Crystal record: NiZnGe2 (P-3m1)

NiZnGe2 was derived from NiZnSn2 (P-3m1; itself made from SnCu by substitution) by replacing Sn by Ge.

How was it computed?
The geometry is from PBEsol (our DFT code, 420 eV cutoff) under symmetry constraints. Values from the machine-learned potential PET-OMat-S follow a separate relaxation.

Computing times, on virtual CPUs of a shared Intel Xeon (Granite Rapids) server
Method | k-points | One run
PBEsol (our DFT code) | 11×11×8 | 43 s on 1 CPU
TPSS (VASP) | 11×11×8 | not given
PET-OMat-S | n/a | under 1 s on 1 CPU
One run is the wall time to compute the 4-atom cell from scratch, at fixed geometry with those k-points, plus any analysis of its bands, orbitals and charges, which differs between methods.

The density of states is a broadened average over interpolated bands, and can be 20% or more from the value at the Fermi level itself. The properties listed below are for a state with no moment on Ni. The Fermi velocity is from interpolated bands, which at times puts it 10 to 20% too low.

What does the calculation predict?
Property | Method and value
Formation energy (eV/atom) | PBEsol gives −0.155, PET-OMat-S gives −0.117
Volume per atom (Å³) | PBEsol gives 15.46, PET-OMat-S gives 16.26
Bulk modulus (GPa) | PBEsol gives 101, PET-OMat-S gives 87
Density of states at E_F (states/eV per atom) | PBEsol gives 0.40
Shear modulus (GPa) | PBEsol gives 41, PET-OMat-S gives 31
Debye temperature from elasticity (K) | PBEsol gives 318, PET-OMat-S gives 282
Highest phonon at Γ (cm⁻¹) | PBEsol gives 269, PET-OMat-S gives 262
Mean Fermi velocity (10⁵ m/s) | PBEsol gives 8.0

It has no band gap in PBEsol, and the states at the Fermi level are mainly Ge p and Ni d.

What is known of its stability?
At 0 K, PBEsol finds no imaginary vibration at the zone centre.

Where are the atoms?
The crystal is trigonal (P-3m1). Its primitive cell in POSCAR format:
NiZnGe2
1.0
3.8267 0 0
-1.9134 3.314 0
0 0 4.8767
Ni Zn Ge
1 1 2
Direct
0 0 0.5
0 0 0
0.3333 0.6667 0.3071
0.6667 0.3333 0.6929